Crystal record: Ba2Sr6Ca (C2/m)

The starting structure is a calculated one from the Alexandria database (agm005634311).

How was it computed?
Our DFT code relaxed the cell in r2SCAN, with our DFT code's soft PAW datasets, plane waves to 500 eV, Gaussian smearing of 0.1 eV. That geometry also served for the hybrid HSE06 (our DFT code). A copy was also relaxed with PBEsol (our DFT code) and the machine-learned potential MACE-MPA-0.

Computing times, on virtual CPUs of a shared Intel Xeon server
Method | k-points | One run
r2SCAN (our DFT code) | 6×6×3 | 2 min on 2 CPUs
r2SCAN (VASP) | 6×6×3 | not given
PBEsol (our DFT code) | 6×6×3 | 2.3 min on 1 CPU
r2SCAN+SOC (our DFT code) | 6×6×3 | 2.5 min on 4 CPUs
HSE06 (our DFT code) | 6×6×3 | 1.7 min on 8 CPUs
HSEsol (our DFT code) | 6×6×3 | 1.8 min on 8 CPUs
MACE-MPA-0 | n/a | under 1 s on 1 CPU
One run is the wall time to compute the 9-atom cell from scratch, at fixed geometry with those k-points, plus any analysis of its bands, orbitals and charges, which differs between methods.

HSE06 tends to make a metal's bands too wide and its moments too large, so a GGA is often nearer to measurement. The density of states is a broadened average over interpolated bands, and can be 20% or more from the value at the Fermi level itself.

Where are the atoms?
{"space_group": "C2/m (No. 12)", "abc_angstrom": [13.452, 6.171, 12.889], "angles": [90, 106.44, 90], "sites": [["Ca", "2a", 0, 0, 0], ["Sr", "4i", 0.0096, 0, 0.6783], ["Sr", "4i", 0.3268, 0, 0.1048], ["Sr", "4i", 0.6529, 0, 0.2105], ["Ba", "4i", 0.3316, 0, 0.4421]]}

What is known of its stability?
At 0 K, PBEsol finds no imaginary vibration at the zone centre.

What does the calculation predict?
Formation energy (eV/atom): r2SCAN gives 0.016, PBEsol gives 0.012, MACE-MPA-0 gives 0.012
Volume per atom (Å³): r2SCAN gives 57.01, PBEsol gives 52.20, MACE-MPA-0 gives 55.09
Bulk modulus (GPa): PBEsol gives 12, MACE-MPA-0 gives 13
Density of states at E_F (states/eV per atom): r2SCAN gives 1.29, HSE06 gives 1.09, PBEsol gives 1.35
Shear modulus (GPa): PBEsol gives 6, MACE-MPA-0 gives 6
Debye temperature from elasticity (K): PBEsol gives 123, MACE-MPA-0 gives 128

It has no band gap in r2SCAN. It has none in HSE06 or HSEsol either.